Relaxed structures: Y4OsBr4

In Y4OsBr4, one Os atom in 4 was replaced by Co or Re. All runs used one cell of 36 atoms, in which the atoms and the lattice relaxed.

Y4OsBr4 (C2/c), relaxed in r2SCAN (our DFT code):
{"group": "C2/c", "cell": {"a": 12.649, "b": 12.49, "c": 6.596, "beta": 90.79}, "sites": [["Br", "8f", 0.1186, 0.3029, 0.0933], ["Br", "8f", 0.1962, 0.3872, 0.5951], ["Os", "4e", 0, 0.0054, 0.75], ["Y", "8f", 0.0754, 0.1754, 0.4893], ["Y", "8f", 0.1738, 0.0757, 0.0099]]}

Y4OsBr4 (C2/c), relaxed in PBEsol (our DFT code):
{"group": "C2/c", "cell": {"a": 12.527, "b": 12.342, "c": 6.476, "beta": 90.73}, "sites": [["Br", "8f", 0.1183, 0.3034, 0.0938], ["Br", "8f", 0.1971, 0.3871, 0.5957], ["Os", "4e", 0, 0.0049, 0.75], ["Y", "8f", 0.0761, 0.1765, 0.4901], ["Y", "8f", 0.1744, 0.0766, 0.0082]]}

Y4OsBr4 (C2/c), relaxed in HSE06 (VASP):
{"group": "C2/c", "cell": {"a": 12.655, "b": 12.479, "c": 6.565, "beta": 90.65}, "sites": [["Br", "8f", 0.119, 0.3025, 0.0949], ["Br", "8f", 0.1972, 0.3866, 0.5965], ["Os", "4e", 0, 0.0054, 0.75], ["Y", "8f", 0.0749, 0.1749, 0.4891], ["Y", "8f", 0.173, 0.0753, 0.0096]]}

Y4OsBr4 (C2/c), relaxed in B3LYP (VASP):
{"group": "C2/c", "cell": {"a": 12.849, "b": 12.665, "c": 6.671, "beta": 90.72}, "sites": [["Br", "8f", 0.1184, 0.3014, 0.0909], ["Br", "8f", 0.1983, 0.387, 0.5932], ["Os", "4e", 0, 0.0055, 0.75], ["Y", "8f", 0.0742, 0.1738, 0.4894], ["Y", "8f", 0.1719, 0.0746, 0.0101]]}

Co substituting for Os in Y4OsBr4 (C2/c), 1 in 4, spin-polarized, relaxed in r2SCAN (our DFT code):
{"group": "C2", "cell": {"a": 18.193, "b": 12.426, "c": 12.578, "beta": 132.94}, "sites": [["Br", "4c", 0.0756, 0.7368, 0.2729], ["Br", "4c", 0.0756, 0.2387, 0.7697], ["Br", "4c", 0.0762, 0.9271, 0.6943], ["Br", "4c", 0.0763, 0.4292, 0.1962], ["Br", "4c", 0.1731, 0.3217, 0.5554], ["Br", "4c", 0.1734, 0.8213, 0.0527], ["Br", "4c", 0.1739, 0.5131, 0.9783], ["Br", "4c", 0.1745, 0.0111, 0.4798], ["Co", "2b", 0, 0.6169, 0.5], ["Os", "2a", 0, 0.1187, 0], ["Os", "4c", 0.2484, 0.1316, 0.2484], ["Y", "4c", 0.1187, 0.3013, 0.0432], ["Y", "4c", 0.1191, 0.2008, 0.2937], ["Y", "4c", 0.1209, 0.7005, 0.7929], ["Y", "4c", 0.1211, 0.7997, 0.5458], ["Y", "4c", 0.1293, 0.0498, 0.9545], ["Y", "4c", 0.1297, 0.9489, 0.2047], ["Y", "4c", 0.132, 0.5494, 0.4595], ["Y", "4c", 0.1321, 0.4512, 0.7078]]}

Co substituting for Os in Y4OsBr4 (C2/c), 1 in 4, spin-polarized, relaxed in PBEsol (our DFT code):
{"group": "C2", "cell": {"a": 17.923, "b": 12.278, "c": 12.454, "beta": 133.25}, "sites": [["Br", "4c", 0.0752, 0.2389, 0.7702], ["Br", "4c", 0.0753, 0.7366, 0.2729], ["Br", "4c", 0.0761, 0.9279, 0.6936], ["Br", "4c", 0.0762, 0.4294, 0.196], ["Br", "4c", 0.1729, 0.3211, 0.5561], ["Br", "4c", 0.1737, 0.5134, 0.9773], ["Br", "4c", 0.1739, 0.8211, 0.0532], ["Br", "4c", 0.1749, 0.0106, 0.4789], ["Co", "2b", 0, 0.6179, 0.5], ["Os", "2a", 0, 0.1192, 0], ["Os", "4c", 0.2487, 0.1309, 0.2487], ["Y", "4c", 0.1194, 0.3023, 0.0432], ["Y", "4c", 0.1202, 0.2016, 0.2955], ["Y", "4c", 0.1207, 0.8003, 0.5446], ["Y", "4c", 0.1211, 0.7017, 0.7937], ["Y", "4c", 0.1288, 0.0489, 0.9533], ["Y", "4c", 0.1295, 0.9477, 0.2052], ["Y", "4c", 0.1301, 0.5485, 0.4576], ["Y", "4c", 0.1306, 0.4506, 0.707]]}

Co substituting for Os in Y4OsBr4 (C2/c), 1 in 4, spin-polarized, relaxed in HSE06 (our DFT code):
{"group": "C2", "cell": {"a": 18.226, "b": 12.449, "c": 12.622, "beta": 133.16}, "sites": [["Br", "4c", 0.0743, 0.7373, 0.2734], ["Br", "4c", 0.0748, 0.2398, 0.7702], ["Br", "4c", 0.075, 0.9263, 0.6933], ["Br", "4c", 0.0753, 0.4287, 0.1959], ["Br", "4c", 0.1741, 0.8221, 0.0526], ["Br", "4c", 0.1747, 0.3222, 0.5566], ["Br", "4c", 0.1751, 0.01, 0.4791], ["Br", "4c", 0.1751, 0.5125, 0.9785], ["Co", "2b", 0, 0.6159, 0.5], ["Os", "2a", 0, 0.1189, 0], ["Os", "4c", 0.2477, 0.1317, 0.2479], ["Y", "4c", 0.1185, 0.3009, 0.0437], ["Y", "4c", 0.1191, 0.2005, 0.2928], ["Y", "4c", 0.1221, 0.7008, 0.7938], ["Y", "4c", 0.1221, 0.7996, 0.5468], ["Y", "4c", 0.1288, 0.0505, 0.9548], ["Y", "4c", 0.1294, 0.9495, 0.2038], ["Y", "4c", 0.133, 0.5488, 0.4612], ["Y", "4c", 0.1335, 0.4513, 0.7099]]}

Re substituting for Os in Y4OsBr4 (C2/c), 1 in 4, spin-polarized, relaxed in r2SCAN (our DFT code):
{"group": "C2", "cell": {"a": 18.165, "b": 12.501, "c": 12.654, "beta": 133.38}, "sites": [["Br", "4c", 0.0775, 0.2374, 0.7742], ["Br", "4c", 0.0776, 0.7382, 0.2731], ["Br", "4c", 0.0786, 0.4277, 0.1969], ["Br", "4c", 0.0787, 0.9288, 0.698], ["Br", "4c", 0.1712, 0.822, 0.0532], ["Br", "4c", 0.1719, 0.013, 0.4754], ["Br", "4c", 0.1724, 0.3219, 0.5528], ["Br", "4c", 0.1729, 0.5118, 0.9768], ["Os", "2a", 0, 0.1193, 0], ["Os", "4c", 0.249, 0.1306, 0.2489], ["Re", "2b", 0, 0.6195, 0.5], ["Y", "4c", 0.1187, 0.8009, 0.5436], ["Y", "4c", 0.1195, 0.7006, 0.7929], ["Y", "4c", 0.1198, 0.3007, 0.0442], ["Y", "4c", 0.1204, 0.2007, 0.2935], ["Y", "4c", 0.1292, 0.5497, 0.4559], ["Y", "4c", 0.13, 0.4485, 0.7052], ["Y", "4c", 0.1301, 0.049, 0.957], ["Y", "4c", 0.1307, 0.9492, 0.2063]]}

Re substituting for Os in Y4OsBr4 (C2/c), 1 in 4, spin-polarized, relaxed in PBEsol (our DFT code):
{"group": "C2", "cell": {"a": 17.916, "b": 12.357, "c": 12.534, "beta": 133.68}, "sites": [["Br", "4c", 0.0773, 0.2375, 0.7748], ["Br", "4c", 0.0774, 0.7382, 0.2738], ["Br", "4c", 0.0785, 0.4281, 0.1965], ["Br", "4c", 0.0786, 0.929, 0.6975], ["Br", "4c", 0.1713, 0.8216, 0.0537], ["Br", "4c", 0.1721, 0.0128, 0.4748], ["Br", "4c", 0.1725, 0.3216, 0.5531], ["Br", "4c", 0.173, 0.5117, 0.9761], ["Os", "2a", 0, 0.1198, 0], ["Os", "4c", 0.2492, 0.1301, 0.2491], ["Re", "2b", 0, 0.6201, 0.5], ["Y", "4c", 0.1192, 0.8018, 0.5434], ["Y", "4c", 0.1202, 0.3017, 0.044], ["Y", "4c", 0.1203, 0.7014, 0.7944], ["Y", "4c", 0.1212, 0.2016, 0.2949], ["Y", "4c", 0.1286, 0.5489, 0.4545], ["Y", "4c", 0.1294, 0.0482, 0.9556], ["Y", "4c", 0.1297, 0.4476, 0.7055], ["Y", "4c", 0.1303, 0.9483, 0.2066]]}

Re substituting for Os in Y4OsBr4 (C2/c), 1 in 4, spin-polarized, relaxed in HSE06 (VASP) (doubtful):
{"group": "C2", "cell": {"a": 18.146, "b": 12.487, "c": 12.667, "beta": 133.62}, "sites": [["Br", "4c", 0.0769, 0.2381, 0.7745], ["Br", "4c", 0.0772, 0.7389, 0.2736], ["Br", "4c", 0.078, 0.4272, 0.1965], ["Br", "4c", 0.0781, 0.9283, 0.6977], ["Br", "4c", 0.1718, 0.8225, 0.0535], ["Br", "4c", 0.1725, 0.0122, 0.4749], ["Br", "4c", 0.1729, 0.3224, 0.5531], ["Br", "4c", 0.1735, 0.5111, 0.9765], ["Os", "2a", 0, 0.1193, 0], ["Os", "4c", 0.2489, 0.1306, 0.2488], ["Re", "2b", 0, 0.6196, 0.5], ["Y", "4c", 0.1186, 0.7998, 0.5442], ["Y", "4c", 0.1195, 0.7002, 0.7925], ["Y", "4c", 0.1197, 0.2998, 0.0446], ["Y", "4c", 0.1205, 0.2004, 0.2932], ["Y", "4c", 0.1291, 0.5501, 0.4563], ["Y", "4c", 0.1299, 0.4496, 0.7046], ["Y", "4c", 0.13, 0.0493, 0.9572], ["Y", "4c", 0.1308, 0.95, 0.2058]]}

Re substituting for Os in Y4OsBr4 (C2/c), 1 in 4, spin-polarized, relaxed in B3LYP (VASP) (doubtful):
{"group": "C2", "cell": {"a": 18.424, "b": 12.675, "c": 12.861, "beta": 133.54}, "sites": [["Br", "4c", 0.0787, 0.2376, 0.7776], ["Br", "4c", 0.0791, 0.7386, 0.2767], ["Br", "4c", 0.0801, 0.426, 0.1979], ["Br", "4c", 0.0802, 0.9273, 0.6992], ["Br", "4c", 0.1697, 0.8236, 0.0522], ["Br", "4c", 0.1708, 0.3236, 0.5516], ["Br", "4c", 0.1708, 0.0129, 0.4719], ["Br", "4c", 0.1717, 0.5115, 0.9735], ["Os", "2a", 0, 0.1192, 0], ["Os", "4c", 0.249, 0.1307, 0.2488], ["Re", "2b", 0, 0.6195, 0.5], ["Y", "4c", 0.1187, 0.7986, 0.545], ["Y", "4c", 0.1193, 0.6995, 0.7911], ["Y", "4c", 0.1198, 0.2986, 0.0454], ["Y", "4c", 0.1203, 0.1997, 0.2918], ["Y", "4c", 0.1292, 0.5507, 0.4577], ["Y", "4c", 0.1298, 0.4508, 0.7037], ["Y", "4c", 0.1302, 0.0498, 0.9585], ["Y", "4c", 0.1307, 0.9512, 0.205]]}
